Crystal record: Co3InAl2 (P4/mmm)

Co3InAl2 was modelled from Co3GaAl2 (P4/mmm) by replacing Ga by In.

r2SCAN: meta-GGA DFT (our DFT code), gave the structure
HSE06: hybrid DFT (our DFT code), relaxed for itself
PBEsol: plane-wave DFT (our DFT code), relaxed for itself
MACE-MPA-0: machine-learned potential, relaxed for itself

Computing times, on virtual CPUs of a shared AMD EPYC server
Method | k-points | One run
r2SCAN (our DFT code) | 14×14×5 | 46 s on 1 CPU
r2SCAN (VASP) | 14×14×5 | not given
PBEsol (our DFT code) | 14×14×5 | 36 s on 1 CPU
rSCAN (VASP) | 14×14×5 | not given
r2SCAN-L (VASP) | 14×14×5 | not given
HSE06 (our DFT code) | 11×11×4 | 40 s on 4 CPUs
HSEsol (our DFT code) | 11×11×4 | 39 s on 4 CPUs
MACE-MPA-0 | n/a | under 1 s on 1 CPU
PBEsol+DMFT (w2dynamics) | 18×18×6 | not given
One run is the wall time to compute the 6-atom cell from scratch, at fixed geometry with those k-points, plus any analysis of its bands, orbitals and charges, which differs between methods. DMFT's k-points and times are for primitive cells, which can have fewer atoms, and one run covers its bands and all the iterations of its loop.

The properties listed below are for a state with no moment on Co. HSE06 tends to make a metal's bands too wide and its moments too large, so a GGA is often nearer to measurement. The density of states is a broadened average over interpolated bands, and can be 20% or more from the value at the Fermi level itself.

The crystal is tetragonal (P4/mmm). Its primitive cell in extended XYZ format, in Å:
6
Lattice="2.8641 0 0 0 2.8641 0 0 0 9.0873" pbc="T T T"
Al 1.432 1.432 1.413
Al 1.432 1.432 7.675
Co 0 0 0
Co 0 0 2.771
Co 0 0 6.317
In 1.432 1.432 4.544

Property | r2SCAN | HSE06 | PBEsol | MACE-MPA-0
Formation energy (eV/atom) | −0.251 | −0.146 | −0.352 | −0.324
Volume per atom (Å³) | 12.42 | 12.28 | 12.36 | 12.79
Bulk modulus (GPa) | n/a | 181 | 177 | 159
Density of states at E_F (states/eV per atom) | 0.45 | 0.25 | 0.49 | n/a
Shear modulus (GPa) | n/a | 115 | 101 | 85
Debye temperature from elasticity (K) | n/a | 550 | 516 | 478
Highest phonon at Γ (cm⁻¹) | 405 | 422 | 394 | 332

It has no band gap in r2SCAN, and the states at the Fermi level are mainly Co d. It has none in HSE06 or HSEsol either. Dynamical mean-field theory (PBEsol+DMFT in w2dynamics; U = 7.3 eV and J = 0.88 eV on Co d) describes the paramagnet at 600 K. Such results depend on U and J. The paramagnet is a Fermi liquid. It has a mass enhancement of 1.5 and no large unscreened d moment.

At 0 K, r2SCAN finds no imaginary vibration at the zone centre.